Relaxed structures from a DFT study of interstitial Si in Ga2O3 (C2/m)

They can include metastable forms and reference structures, such as a clean host or a free molecule. Learned potentials proposed many of the starting structures, and made any amorphous part.

A periodic cell (Ga32O48Si, charge +2), relaxed in r2SCAN:
81
Lattice="7.5168 1.5199 -5.6385 -6.1282 7.5993 -0.0024 4.7396 7.5993 5.6432" pbc="T T T"
O 3.414 6.074 -5.279
Ga 5.363 3.069 -4.679
Ga 5.31 6.062 -4.56
O 7.263 3.071 -4.314
O 1.111 7.581 -4.288
Ga 8.167 4.643 -3.965
Ga 2.053 6.035 -3.998
Ga 2.042 9.117 -3.925
O 5.029 1.515 -3.614
O 5.007 4.508 -3.406
O 4.943 7.579 -3.42
O 2.557 6.057 -2.226
O 8.61 7.652 -2.242
O 2.61 9.12 -2.183
O 2.539 12.17 -2.215
O 2.744 2.869 -2.128
Ga -1.958 9.092 -2.087
Ga 5.468 7.514 -1.678
Ga 5.459 10.651 -1.717
Ga 5.456 4.416 -1.621
Ga -0.663 6.203 -1.63
O 0.334 4.617 -1.424
O 6.402 12.182 -1.371
O 6.412 5.983 -1.34
O 6.36 9.093 -1.31
O 0.228 7.815 -1.241
O 0.232 10.414 -1.234
Ga 8.32 6.095 -1.09
Ga 2.191 7.576 -1.133
Ga 2.199 10.667 -1.108
Ga 2.219 4.596 -1.005
Ga 8.275 9.097 -0.985
Ga 1.842 1.526 -0.822
O 4.107 7.599 -0.359
O 10.211 9.097 -0.401
O 4.105 10.618 -0.364
O 4.096 13.666 -0.369
O 4.08 4.548 -0.33
O -2.039 6.097 -0.344
O -1.771 9.125 -0.249
Si -0.028 9.127 0.042
O 2.025 6.14 0.333
O 8.172 7.544 0.322
O 1.706 9.121 0.296
O 2.021 12.109 0.35
O 2.012 3.055 0.355
O -4.115 7.625 0.363
O 8.173 10.664 0.371
Ga 4.374 9.119 0.783
Ga 3.91 6.066 1.002
Ga 3.874 12.191 1.031
Ga 3.972 15.164 0.962
Ga -2.252 7.571 1.127
Ga -2.251 10.68 1.149
O -0.305 7.812 1.246
O -0.31 10.452 1.246
O -0.3 4.654 1.346
O 5.803 6.039 1.439
O 5.78 12.084 1.448
O 6.025 9.065 1.513
Ga 0.641 6.231 1.615
Ga 0.635 12.031 1.63
Ga 6.936 7.462 1.696
Ga 6.921 10.666 1.717
O 3.453 7.758 2.142
Ga 2.083 9.134 2.112
O 3.538 4.612 2.228
O -2.667 9.127 2.201
O 3.446 10.509 2.167
O 3.585 13.709 2.226
O 1.158 12.123 3.405
O 1.355 15.339 3.493
O 1.072 9.122 3.555
Ga 3.999 7.579 3.946
Ga 3.977 10.772 3.967
Ga -2.06 12.206 3.988
O 4.895 9.176 4.16
O -1.025 13.74 4.199
Ga 0.767 10.664 4.65
Ga 0.865 13.632 4.612
O 2.699 10.685 5.304

A periodic cell (Ga32O48Si, charge +4), relaxed in r2SCAN:
81
Lattice="7.5168 1.5199 -5.6385 -6.1282 7.5993 -0.0024 4.7396 7.5993 5.6432" pbc="T T T"
O 3.423 6.088 -5.262
Ga 5.367 3.07 -4.668
Ga 5.32 6.064 -4.554
O 7.275 3.061 -4.361
O 1.111 7.572 -4.301
Ga 8.167 4.628 -3.972
Ga 2.048 6.032 -3.995
Ga 2.035 9.111 -3.936
O 5.063 1.51 -3.585
O 5.033 4.507 -3.401
O 4.981 7.591 -3.415
O 2.558 6.036 -2.226
O 8.601 7.655 -2.238
O 2.617 9.108 -2.201
O 2.529 12.167 -2.22
O 2.731 2.862 -2.144
Ga -1.964 9.102 -2.102
Ga 5.48 7.531 -1.662
Ga 5.477 10.65 -1.703
Ga 5.475 4.421 -1.615
Ga -0.647 6.193 -1.624
O 0.326 4.589 -1.434
O 6.41 5.994 -1.324
O 6.364 9.101 -1.268
O 6.397 12.19 -1.338
O 0.25 7.804 -1.244
O 0.248 10.408 -1.244
Ga 8.318 6.096 -1.084
Ga 2.219 7.563 -1.139
Ga 2.224 10.659 -1.121
Ga 2.221 4.574 -1.003
Ga 8.275 9.096 -0.971
Ga 1.84 1.522 -0.835
O 4.1 7.606 -0.35
O 10.202 9.108 -0.402
O 4.1 10.61 -0.351
O 4.088 13.671 -0.378
O 4.087 4.529 -0.335
O -2.035 6.112 -0.348
O -1.766 9.122 -0.273
Si -0.007 9.12 0.008
O 2.022 3.037 0.349
O 2.033 6.119 0.334
O 1.75 9.119 0.28
O -4.106 7.63 0.352
O 8.18 7.56 0.353
O 8.179 10.658 0.402
O 2.026 12.121 0.35
Ga 4.296 9.119 0.828
Ga 3.903 6.072 0.999
Ga 3.87 12.187 1.028
Ga 3.969 15.154 0.972
Ga -2.237 7.578 1.124
Ga -2.234 10.679 1.138
O -0.267 7.826 1.242
O -0.27 10.439 1.245
O -0.288 4.642 1.329
O 5.798 6.056 1.439
O 5.971 9.068 1.508
O 5.777 12.078 1.452
Ga 0.642 6.219 1.613
Ga 0.634 12.046 1.62
Ga 6.91 7.487 1.687
Ga 6.89 10.647 1.703
O 3.402 7.783 2.144
Ga 1.981 9.143 2.107
O 3.561 4.61 2.224
O -2.63 9.133 2.204
O 3.397 10.487 2.169
O 3.593 13.698 2.238
O 1.138 12.142 3.403
O 1.347 15.354 3.479
O 1.053 9.134 3.576
Ga 3.98 7.593 3.942
Ga 3.962 10.753 3.966
Ga -2.058 12.208 3.99
O 4.898 9.172 4.144
O -1.042 13.759 4.193
Ga 0.863 13.651 4.616
Ga 0.764 10.688 4.668
O 2.684 10.68 5.29

A periodic cell (Ga32O48Si), relaxed in r2SCAN:
81
Lattice="7.5168 1.5199 -5.6385 -6.1282 7.5993 -0.0024 4.7396 7.5993 5.6432" pbc="T T T"
O 3.456 6.097 -5.258
Ga 5.319 3.041 -4.608
Ga 5.3 6.103 -4.572
O 7.21 3.055 -4.338
O 1.123 7.64 -4.257
Ga 2.079 6.096 -4.014
Ga 2.113 9.17 -3.968
O 4.992 1.527 -3.453
O 4.986 4.569 -3.448
O 4.926 7.64 -3.427
Si 3.795 12.158 -2.816
O 2.644 3.017 -2.41
O 2.588 6.098 -2.249
O 8.664 7.575 -2.183
O 2.531 9.177 -2.169
O 2.343 12.18 -1.877
Ga 5.546 4.608 -1.719
Ga 5.402 7.7 -1.662
Ga -0.625 9.085 -1.718
Ga -0.694 6.051 -1.626
Ga 5.392 10.8 -1.575
Ga 5.416 13.538 -1.563
O 0.323 4.532 -1.423
O 0.326 7.566 -1.364
O 6.391 9.233 -1.404
O 6.391 6.182 -1.328
O 0.264 10.63 -1.297
O 6.617 12.16 -1.291
Ga 2.236 1.512 -1.218
Ga 2.257 4.532 -1.233
Ga 2.213 7.589 -1.061
Ga 8.331 9.136 -1.068
Ga 8.254 6.164 -0.851
Ga 2.136 10.594 -0.836
O 4.154 4.598 -0.447
O 4.066 7.614 -0.359
O -1.983 9.051 -0.448
O 10.217 9.091 -0.362
O -2.037 6.088 -0.344
O 4.051 10.596 -0.222
O 4.057 13.735 -0.24
O 2.136 3.026 -0.035
O 2.032 6.05 0.33
O -4.097 7.609 0.328
O 8.212 10.619 0.32
O 8.12 7.655 0.397
O 1.995 9.072 0.397
O 1.993 12.179 0.529
Ga -2.072 10.628 0.694
Ga 3.889 6.078 0.985
Ga -2.219 7.583 0.995
Ga 3.891 9.102 1.098
Ga 3.876 12.168 1.138
Ga 3.948 15.212 1.068
Ga 0.747 3.053 1.305
O -0.321 4.566 1.301
O 5.807 12.176 1.348
O 5.769 6.048 1.402
O -0.323 7.575 1.399
O 5.8 9.101 1.351
O -0.305 10.617 1.401
Ga 6.806 10.636 1.52
Ga 0.707 6.051 1.662
Ga 6.761 7.577 1.664
Ga 0.67 9.082 1.701
Ga 0.644 12.152 1.771
O 3.533 4.451 2.129
O -2.593 9.208 2.098
O 3.545 7.549 2.201
O 3.529 10.62 2.252
O 3.577 13.714 2.258
O 1.26 9.1 3.42
O 1.16 15.141 3.411
O 1.241 12.178 3.481
Ga 4.025 7.53 3.978
Ga 4.068 10.599 3.983
O 5.045 9.058 4.205
O -1.124 13.588 4.241
Ga 0.938 10.629 4.588
Ga 0.788 13.663 4.627
O 2.746 10.637 5.291

A periodic cell (Ga32O48Si, charge +1, atomic moments summing to 0.8 μB), relaxed in r2SCAN:
81
Lattice="7.5168 1.5199 -5.6385 -6.1282 7.5993 -0.0024 4.7396 7.5993 5.6432" pbc="T T T"
O 3.425 6.129 -5.3
Ga 5.318 6.034 -4.661
Ga 5.154 3.037 -4.574
O 7.012 3.139 -4.464
Ga 1.914 9.223 -4.38
O 1.069 7.619 -4.26
Ga 8.132 4.537 -4.009
Ga 2.136 6.126 -3.948
O 5.207 7.555 -3.559
O 4.855 4.577 -3.45
O 4.902 1.498 -3.415
O 4.774 10.537 -3.174
Si 3.267 9.963 -2.694
O 2.612 3.01 -2.176
O 2.577 6.003 -2.165
O 8.676 7.609 -2.215
O 2.499 12.275 -2.237
O 3.433 8.464 -2.142
Ga 5.335 4.6 -1.688
Ga -0.603 6.073 -1.701
Ga 5.256 7.617 -1.696
Ga -0.706 9.098 -1.661
Ga 5.374 13.706 -1.626
O 0.319 4.512 -1.41
O 6.335 6.107 -1.378
O 0.391 7.626 -1.425
O 0.211 10.667 -1.39
Ga 5.609 10.652 -1.398
O 6.452 12.228 -1.377
O 6.414 9.049 -1.348
Ga 2.217 1.48 -1.105
Ga 8.316 9.096 -1.05
Ga 2.194 4.508 -1.009
Ga 8.252 6.143 -1.048
Ga 2.264 7.48 -0.933
Ga 2.028 10.781 -0.859
O -1.987 6.062 -0.472
O 4.065 4.529 -0.319
O -2.009 9.088 -0.279
O 10.171 9.094 -0.336
O 4.16 10.671 -0.252
O 4.042 13.665 -0.341
O 4.145 7.49 -0.136
O -4.051 7.548 0.199
O 8.132 7.585 0.345
O 2.035 9.136 0.307
O 2.038 2.951 0.391
O 2.002 6.022 0.394
O 8.088 10.634 0.35
O 1.98 12.19 0.395
Ga -2.12 7.475 0.877
Ga -2.217 10.661 1.008
Ga 3.896 6.061 1.138
Ga 3.926 9.099 1.093
Ga 3.944 12.169 1.087
Ga 3.883 15.186 1.053
O -0.297 4.536 1.265
O -0.273 7.621 1.332
O 5.818 9.14 1.421
O -0.337 10.585 1.401
O 5.856 12.203 1.399
O 5.797 6.066 1.45
Ga 6.792 7.599 1.631
Ga 0.635 6.052 1.679
Ga 0.739 9.102 1.673
Ga 6.804 10.664 1.719
Ga 0.622 12.141 1.688
O 3.553 4.507 2.232
O 3.521 10.635 2.222
O 3.573 13.679 2.206
O 3.441 7.61 2.256
O 1.178 12.148 3.415
O 1.217 15.196 3.37
O 1.123 9.117 3.454
Ga 3.979 7.601 3.985
Ga 4.014 10.616 3.992
O 5.033 9.094 4.25
O -1.122 13.696 4.27
Ga 0.829 13.672 4.505
Ga 0.821 10.669 4.588
O 2.645 10.655 5.248

A periodic cell (Ga32O48Si, charge +3, atomic moments summing to 0.8 μB), relaxed in r2SCAN:
81
Lattice="7.5168 1.5199 -5.6385 -6.1282 7.5993 -0.0024 4.7396 7.5993 5.6432" pbc="T T T"
O 3.422 6.078 -5.27
Ga 5.363 3.072 -4.699
Ga 5.31 6.061 -4.559
O 7.256 3.059 -4.344
O 1.106 7.567 -4.302
Ga 8.16 4.622 -3.981
Ga 2.05 6.027 -3.998
Ga 2.03 9.111 -3.948
O 5.033 1.507 -3.646
O 5.015 4.504 -3.412
O 4.96 7.583 -3.408
O 2.545 6.058 -2.223
O 8.584 7.648 -2.246
O 2.576 9.111 -2.196
O 2.505 12.158 -2.221
O 2.794 2.873 -2.13
Ga -1.81 9.09 -2.065
Ga 5.465 7.529 -1.659
Ga 5.473 10.656 -1.697
Ga 5.444 4.432 -1.62
Ga -0.673 6.181 -1.626
O 0.333 4.602 -1.428
O 6.401 12.195 -1.352
O 6.4 5.991 -1.33
O 0.172 7.832 -1.253
O 6.353 9.1 -1.258
O 0.175 10.392 -1.247
Ga 8.309 6.091 -1.091
Ga 2.189 7.575 -1.129
Ga 2.198 10.655 -1.115
Ga 2.225 4.583 -1.006
Ga 8.274 9.093 -0.989
Ga 1.92 1.525 -0.864
O 10.208 9.105 -0.434
O 4.094 10.612 -0.356
O 4.085 13.657 -0.383
O 4.077 4.56 -0.321
O -2.038 6.095 -0.331
O 4.091 7.618 -0.35
O -1.804 9.126 -0.222
Si -0.041 9.129 0.065
O 2.013 6.146 0.332
O 8.181 7.545 0.33
O 1.705 9.122 0.285
O 2.015 12.1 0.343
O 2.019 3.047 0.351
O -4.109 7.629 0.355
O 8.18 10.659 0.368
Ga 4.357 9.127 0.817
Ga 3.969 15.144 0.948
Ga 3.903 6.089 1.008
Ga 3.878 12.174 1.027
Ga -2.263 7.575 1.142
Ga -2.26 10.691 1.155
O -0.3 4.638 1.331
O -0.304 7.818 1.255
O -0.306 10.457 1.254
O 5.807 6.066 1.444
O 6.015 9.07 1.532
O 5.792 12.065 1.451
Ga 0.625 6.219 1.61
Ga 0.629 12.049 1.622
Ga 6.95 7.482 1.706
Ga 6.942 10.652 1.725
O 3.441 7.779 2.144
Ga 2.047 9.133 2.113
O 3.541 4.627 2.23
O -2.656 9.136 2.221
O 3.434 10.484 2.167
O 3.59 13.692 2.227
O 1.153 12.136 3.398
O 1.036 9.125 3.537
O 1.408 15.347 3.493
Ga 4.022 7.598 3.946
Ga 3.998 10.746 3.97
Ga -2.058 12.213 3.99
O 4.944 9.172 4.167
O -1.023 13.748 4.201
Ga 0.771 10.679 4.646
Ga 0.873 13.649 4.614
O 2.694 10.673 5.274

A periodic cell (Ga32O48Si, charge +4), relaxed in r2SCAN:
81
Lattice="7.5168 1.5199 -5.6385 -6.1282 7.5993 -0.0024 4.7396 7.5993 5.6432" pbc="T T T"
O 3.46 6.009 -5.291
Ga 5.316 2.938 -4.649
Ga 5.314 6.108 -4.634
O 7.365 3.231 -4.411
O 1.202 7.714 -4.278
Ga 2.257 9.237 -3.979
Ga 2.097 6.154 -3.946
O 5.019 7.548 -3.451
O 5.044 1.506 -3.447
O 5.225 4.522 -3.447
Ga 7.254 4.537 -3.018
O 2.824 3.082 -2.245
O 2.66 6.062 -2.209
O 8.67 7.516 -2.183
O 2.573 9.168 -2.177
O 2.644 12.143 -2.043
Ga 5.52 7.551 -1.677
Ga -0.598 9.076 -1.672
Ga 5.322 10.544 -1.723
Ga 5.169 4.482 -1.563
Ga -0.564 5.954 -1.609
O 6.447 5.911 -1.529
O 0.344 10.717 -1.544
O 6.226 12.147 -1.525
O 0.359 7.54 -1.355
O 6.485 9.121 -1.408
O 0.356 4.347 -1.246
Ga 2.389 1.499 -1.14
Ga 2.261 4.572 -1.07
Ga 8.389 9.058 -1.058
Ga 2.266 7.602 -1.047
Ga 8.395 6.059 -0.893
Ga 2.274 10.615 -0.894
Ga 7.878 12.127 -0.839
O -1.98 5.979 -0.378
O 4.167 7.578 -0.363
O -1.946 9.107 -0.365
O 10.275 9.146 -0.394
O -1.627 2.988 -0.326
O 4.149 10.597 -0.306
O 4.144 13.705 -0.272
O 4.024 4.52 -0.219
Si 0.189 2.982 -0.134
O 1.898 2.999 0.201
O 2.075 6.095 0.337
O -3.997 7.56 0.306
O 8.199 10.663 0.346
O 8.228 7.584 0.373
O 2.061 9.109 0.388
O 2.071 12.134 0.471
Ga -2.129 7.562 1.009
Ga 4.031 9.074 1.022
Ga 4.037 12.159 1.043
Ga 3.923 6.111 1.107
Ga -2.324 10.613 1.13
Ga 4.024 15.164 1.109
O -0.167 4.315 1.229
O -0.347 10.579 1.348
O 5.958 12.181 1.288
O 5.854 6.047 1.355
O -0.247 7.476 1.42
O 5.918 9.094 1.396
Ga 0.652 9.05 1.611
Ga 0.803 5.936 1.661
Ga 6.875 7.558 1.653
Ga 6.837 10.63 1.727
Ga 0.634 12.096 1.65
O -2.636 9.039 2.149
O 3.472 4.585 2.202
O 3.755 10.619 2.155
O 3.638 7.642 2.261
O 3.73 13.621 2.264
O 1.261 9.258 3.438
O 1.248 15.139 3.409
Ga 2.656 10.587 3.511
O 1.266 11.937 3.468
Ga -2.192 12.237 3.95
Ga 4.202 7.68 4.017
O -1.019 13.656 4.217
O 5.149 9.255 4.385
Ga 0.868 13.676 4.6

A periodic cell (Ga32O48Si, charge +4), relaxed in r2SCAN:
81
Lattice="7.5168 1.5199 -5.6385 -6.1282 7.5993 -0.0024 4.7396 7.5993 5.6432" pbc="T T T"
O 3.395 6.111 -5.281
Ga 5.208 2.973 -4.549
Ga 5.184 6.199 -4.514
O 1.074 7.619 -4.26
O 7.079 3.083 -4.15
Ga 2.053 6.096 -3.965
Ga 2.023 9.185 -4.006
O 4.801 4.58 -3.479
O 4.856 1.46 -3.425
O 4.861 7.724 -3.381
O 2.735 12.151 -2.31
O 2.56 6.081 -2.194
O 8.731 7.595 -2.219
O 2.418 9.153 -2.207
O 2.548 3.04 -2.091
Ga 5.478 4.64 -1.826
Ga -0.626 8.971 -1.761
Ga -0.747 5.973 -1.632
Ga 5.457 7.626 -1.647
Ga 5.534 10.651 -1.578
Ga 5.515 13.714 -1.566
O 6.464 6.097 -1.407
O 6.482 9.127 -1.376
O 0.293 7.473 -1.337
O 6.483 12.184 -1.322
O 0.221 4.389 -1.219
O 0.115 10.631 -1.19
Ga 2.204 1.465 -1.092
Ga 2.214 4.612 -1.06
Ga 8.358 6.111 -1.064
Ga 2.202 7.594 -1.057
Ga 8.378 9.087 -1.016
Ga 2.213 10.613 -1.022
O 4.145 4.606 -0.386
O 4.109 7.57 -0.354
O -1.983 9.089 -0.373
O 4.119 10.617 -0.389
O -1.925 3.045 -0.299
O -2.062 6.139 -0.306
O 10.22 9.08 -0.302
O 4.118 13.665 -0.348
O 2.049 12.155 0.235
O 2.052 9.063 0.325
Ga -1.303 10.655 0.339
O 2.045 6.002 0.393
O 8.154 7.559 0.361
O -4.098 7.712 0.367
O 8.141 10.641 0.382
Ga 0.005 3.072 0.514
O 1.914 3.06 0.61
Ga 3.964 9.075 0.971
Ga 3.973 12.157 0.967
Ga 3.929 6.09 1.059
Ga -2.199 7.634 1.05
Ga 3.908 15.149 1.063
O -0.447 4.596 1.447
O 5.832 5.988 1.429
O 5.827 9.122 1.444
O -0.304 7.665 1.463
O 5.828 12.14 1.464
Ga 6.796 7.569 1.648
O -0.072 10.634 1.623
Ga 0.639 6.06 1.671
Ga 6.843 10.633 1.732
Ga 0.924 12.211 1.739
Ga 0.9 9.045 1.779
O 3.426 10.621 2.033
O 3.591 7.595 2.224
Si -3.658 10.648 2.165
O 3.549 13.6 2.222
O 3.443 4.385 2.299
O -2.682 9.313 2.287
O 1.163 15.192 3.427
O 1.351 9.126 3.539
O 1.341 12.157 3.515
Ga 3.81 10.604 3.747
Ga 4.016 7.633 4.018
O -1.06 13.726 4.241
O 4.958 9.239 4.416
Ga 0.831 13.695 4.607
Ga 0.838 10.646 4.663

A periodic cell (Ga32O48Si, charge +2), relaxed in r2SCAN:
81
Lattice="7.5168 1.5199 -5.6385 -6.1282 7.5993 -0.0024 4.7396 7.5993 5.6432" pbc="T T T"
O 3.335 6.11 -5.312
Ga 5.155 2.99 -4.627
Ga 5.126 6.152 -4.593
O 1.077 7.651 -4.233
O 6.967 2.957 -4.112
Ga 2.038 6.111 -3.958
Ga 2.083 9.179 -3.98
O 4.813 1.46 -3.456
O 4.821 4.573 -3.493
O 4.8 7.694 -3.41
O 2.584 3.038 -2.188
O 2.589 6.087 -2.209
O 8.733 7.588 -2.22
O 2.469 9.174 -2.176
O 2.866 12.152 -2.075
Ga 5.534 4.655 -1.849
Ga -0.531 9.002 -1.839
Ga 5.427 7.609 -1.681
Ga -0.696 6.014 -1.608
Ga 5.431 10.641 -1.571
Ga 5.44 13.692 -1.568
O 6.516 6.123 -1.441
O 0.37 7.5 -1.361
O 6.424 9.124 -1.416
O 6.422 12.163 -1.362
O 0.186 10.65 -1.272
O 0.323 4.496 -1.231
Ga 2.272 1.487 -1.094
Ga 2.271 4.585 -1.075
Ga 2.254 7.597 -1.054
Ga 8.327 9.091 -1.07
Ga 8.39 6.112 -1.016
Ga 2.228 10.633 -0.959
O 4.261 4.757 -0.471
O -1.855 8.924 -0.485
O -2.087 6.093 -0.356
O 10.185 9.098 -0.357
O 4.109 7.607 -0.346
O 4.11 10.603 -0.269
O 4.118 13.697 -0.265
O 2.666 3.04 0.314
O 8.136 7.572 0.345
Ga -1.561 10.636 0.254
O 8.091 10.631 0.329
O 2.028 12.149 0.348
O 2.061 6.013 0.395
O -4.084 7.699 0.362
O 2.037 9.091 0.369
Ga 3.923 6.103 1.038
Ga -2.21 7.588 1.01
Ga 3.935 9.105 1.074
Ga 3.925 12.15 1.096
Ga 3.905 15.177 1.057
Ga 0.259 3.064 1.27
O -0.556 4.689 1.446
O 5.797 6.033 1.423
O -0.333 7.609 1.438
O 5.828 9.113 1.41
O 5.817 12.163 1.438
O -0.232 10.62 1.486
Ga 6.804 7.579 1.646
Ga 0.667 6.055 1.667
Ga 0.764 9.065 1.714
Ga 6.81 10.639 1.684
Ga 0.762 12.176 1.705
Si -3.746 10.643 2.063
O 3.581 7.586 2.23
O 3.534 10.624 2.23
O 3.364 4.411 2.325
O -2.783 9.261 2.319
O 3.559 13.651 2.262
O 1.132 15.176 3.416
O 1.214 9.111 3.468
O 1.202 12.146 3.463
Ga 4.037 7.632 4.016
Ga 4.001 10.626 3.983
O -1.103 13.695 4.251
O 5.049 9.152 4.407
Ga 0.805 10.629 4.597
Ga 0.799 13.678 4.563
O 2.688 10.637 5.311

A periodic cell (Ga32O48Si, charge +2), relaxed in r2SCAN:
81
Lattice="7.5168 1.5199 -5.6385 -6.1282 7.5993 -0.0024 4.7396 7.5993 5.6432" pbc="T T T"
O 3.379 6.104 -5.277
Ga 5.219 3.044 -4.589
Ga 5.263 6.111 -4.575
O 7.512 3.032 -4.448
O 1.03 7.605 -4.182
Ga 2.056 6.086 -3.957
Ga 8.105 4.694 -3.761
Ga 2.099 9.003 -3.772
O 5.134 4.543 -3.439
O 4.877 7.639 -3.439
O 4.901 1.551 -3.291
O 2.782 3.29 -2.446
O 2.616 6.094 -2.207
O 8.743 7.621 -2.178
O 2.601 9.123 -2.075
O 2.63 12.192 -2.105
Ga 2.926 1.532 -1.747
Ga 5.396 7.6 -1.676
Ga 5.379 10.632 -1.695
Ga 5.407 4.561 -1.62
Ga -0.717 6.072 -1.635
Ga -0.413 9.117 -1.59
Ga 5.388 13.66 -1.646
O 0.266 4.514 -1.398
O 6.413 6.091 -1.378
O 6.382 9.123 -1.362
O 0.416 10.71 -1.445
O 6.395 12.14 -1.409
O 0.381 7.521 -1.338
Ga 2.183 4.565 -1.108
Ga 8.326 6.119 -0.993
Ga 2.263 7.555 -0.974
Ga 8.278 9.124 -1.036
Ga 2.256 10.671 -0.933
O -1.82 9.113 -0.359
O 4.047 4.467 -0.344
O -2.08 6.135 -0.338
O 4.115 7.576 -0.31
O 4.115 10.639 -0.321
O 4.078 13.72 -0.318
Si 1.277 1.538 -0.228
O 10.17 9.119 -0.225
O 2.04 6.023 0.347
O 8.126 7.62 0.345
O 8.118 10.638 0.329
O 1.847 3.031 0.448
O -4.251 7.621 0.406
O 2.031 9.11 0.387
O 2.03 12.192 0.392
Ga -2.138 7.597 1.039
Ga 3.884 6.027 1.068
Ga 3.904 9.102 1.066
Ga -2.165 10.626 1.058
Ga 3.9 12.194 1.054
Ga 3.862 15.199 1.117
O 5.781 12.203 1.33
O -0.342 4.65 1.395
O 5.766 6.002 1.35
O -0.269 7.608 1.426
O -0.271 10.626 1.369
O 5.793 9.105 1.485
Ga 6.732 10.681 1.549
Ga 6.733 7.525 1.557
Ga 0.742 6.108 1.688
Ga 0.729 9.124 1.717
Ga 0.704 12.142 1.699
O 3.52 4.512 2.213
O 3.496 7.564 2.199
O -2.602 9.102 2.153
O 3.508 10.647 2.174
O 3.573 13.674 2.237
O 1.35 14.964 3.226
O 1.225 9.116 3.477
O 1.188 12.121 3.461
Ga 3.837 10.706 3.941
Ga 3.837 7.505 3.976
O 4.727 9.109 4.334
O -1.132 13.69 4.252
Ga 0.786 13.657 4.546
Ga 0.759 10.635 4.616
O 2.639 10.671 5.342

A periodic cell (Ga64O96Si, charge +2), relaxed in r2SCAN:
161
Lattice="0 -12.1589 0 10.8679 0 5.6456 -2.7772 -6.0795 11.2817" pbc="T T T"
O 0.004 -10.649 1.177
O -0.32 -7.544 1.391
O -0.287 -4.565 1.391
O -0.32 -1.576 1.403
Ga 0.733 -6.06 1.675
Ga 0.727 -3.067 1.674
Ga 0.655 -12.292 1.881
Ga 0.624 -9.001 1.886
O 3.574 -10.64 2.157
O 3.559 -7.626 2.207
O 3.552 -4.558 2.241
O 3.552 -1.488 2.202
O 1.222 -6.09 3.441
O 1.219 -3.035 3.441
O 1.231 -12.155 3.558
O 1.225 -9.127 3.555
Ga 4.005 -10.644 3.964
Ga 4.032 -7.598 3.991
Ga 4.053 -4.561 4.018
Ga 4.027 -1.526 3.986
O 5.017 -12.155 4.246
O -1.037 -10.643 4.235
O 5.017 -9.132 4.247
O 5.044 -6.088 4.277
O 5.044 -3.033 4.269
Ga 6.898 -12.168 4.618
Ga 6.899 -9.118 4.62
Ga 6.957 -6.079 4.593
Ga 0.858 -4.562 4.581
Ga 6.956 -3.043 4.597
Ga 0.847 -13.704 4.66
Ga 0.827 -10.64 4.728
Ga 0.848 -7.579 4.66
O 2.723 -13.693 5.317
O 8.797 -12.176 5.334
O 2.725 -10.641 5.324
O 8.796 -9.107 5.329
O 2.724 -7.592 5.319
O 8.846 -6.087 5.296
O 8.847 -3.039 5.299
O 2.723 -4.563 5.351
O 6.756 -10.641 6.014
O 6.765 -7.6 6.015
O 0.672 -6.066 5.98
O 6.795 -4.565 5.987
O 0.672 -3.059 5.979
O 6.764 -1.527 6.013
O 0.666 -12.171 6.056
O 0.664 -9.113 6.056
Ga 2.568 -12.162 6.722
Ga 8.617 -10.646 6.658
Ga 2.567 -9.123 6.723
Ga 8.638 -7.584 6.702
Ga 2.55 -6.081 6.73
Ga 8.678 -4.562 6.683
Ga 2.549 -3.046 6.728
Ga 8.637 -1.538 6.707
O -1.71 -13.631 6.99
O 4.466 -12.168 7.022
O -1.682 -10.64 7.013
O 4.464 -9.115 7.025
O -1.71 -7.65 6.99
O 4.45 -6.057 7.063
O -1.679 -4.56 7.112
O 4.451 -3.071 7.055
Ga -0.728 -15.143 7.187
Ga -0.727 -6.136 7.188
Ga 5.433 -13.697 7.329
Ga -0.681 -12.143 7.338
Ga 5.427 -10.641 7.328
Ga -0.681 -9.137 7.341
Ga 5.434 -7.588 7.333
Ga 5.495 -4.563 7.312
O 2.249 -13.677 7.858
O 8.427 -12.13 7.856
O 2.197 -10.643 7.873
O 8.459 -9.156 7.852
O 2.242 -7.607 7.86
O 8.288 -6.069 7.855
O 8.29 -3.057 7.855
O 2.127 -4.563 7.983
O 0.007 -14.958 8.861
O -0.003 -6.314 8.866
O 5.996 -13.653 9.077
O -0.193 -12.132 9.099
O 5.936 -10.642 9.086
O -0.194 -9.148 9.101
O 6.001 -7.634 9.079
O 5.933 -4.563 9.096
Ga 2.649 -13.68 9.64
Ga 2.657 -10.644 9.647
Ga 2.65 -7.61 9.64
Ga 8.816 -6.082 9.607
Ga 0.189 -4.555 9.555
Ga 2.988 -4.564 9.65
Ga 8.815 -3.043 9.607
Ga 8.796 -12.158 9.662
Ga 8.798 -9.126 9.662
O 3.762 -15.121 9.916
O 9.812 -13.68 9.913
O 3.648 -12.165 9.936
O 3.65 -9.123 9.935
O 9.813 -7.604 9.91
O 3.762 -6.167 9.921
O 9.806 -4.562 9.939
Ga 5.649 -15.171 10.242
Ga -0.561 -13.66 10.193
Ga 5.563 -12.154 10.239
Ga 5.564 -9.134 10.243
Ga -0.565 -7.617 10.194
Ga 5.651 -6.114 10.24
Ga -0.554 -10.641 10.271
O 1.583 -16.723 10.921
O 7.501 -15.2 10.939
O 1.292 -13.749 10.946
O 7.454 -12.138 10.94
O 7.457 -9.144 10.941
O 1.294 -7.534 10.944
O 7.502 -6.083 10.939
O 1.327 -10.639 10.968
Si -1.465 -16.716 11.069
O 5.418 -13.658 11.639
O -0.726 -12.183 11.639
O 5.388 -10.642 11.646
O -0.73 -9.096 11.639
O 5.419 -7.626 11.64
O 5.42 -4.561 11.627
O -0.903 -15.218 11.743
O -0.895 -6.063 11.73
Ga 1.24 -15.197 12.339
Ga 7.272 -13.647 12.322
Ga 7.272 -7.638 12.325
Ga 1.246 -6.076 12.332
Ga 7.289 -4.563 12.311
Ga 1.148 -12.158 12.368
Ga 7.269 -10.642 12.351
Ga 1.146 -9.117 12.365
O 3.121 -15.196 12.685
O 3.055 -12.17 12.676
O 3.053 -9.103 12.676
O 3.123 -6.08 12.689
Ga 4.045 -10.636 12.946
Ga 4.125 -16.716 12.975
Ga 4.097 -13.663 12.962
Ga 4.099 -7.612 12.963
O 6.89 -15.193 13.448
O 6.892 -6.091 13.449
O 6.914 -12.156 13.512
O 6.915 -9.129 13.514
O 4.562 -13.691 14.742
O 4.53 -10.639 14.718
O 4.57 -7.59 14.742
O 4.566 -16.721 14.76
Ga 7.228 -15.124 15.219
Ga 7.227 -6.16 15.22
Ga 7.411 -12.158 15.278
Ga 7.41 -9.131 15.279
O 8.393 -13.718 15.528
O 8.387 -7.569 15.534
O 8.119 -16.721 15.616
O 8.408 -10.644 15.578
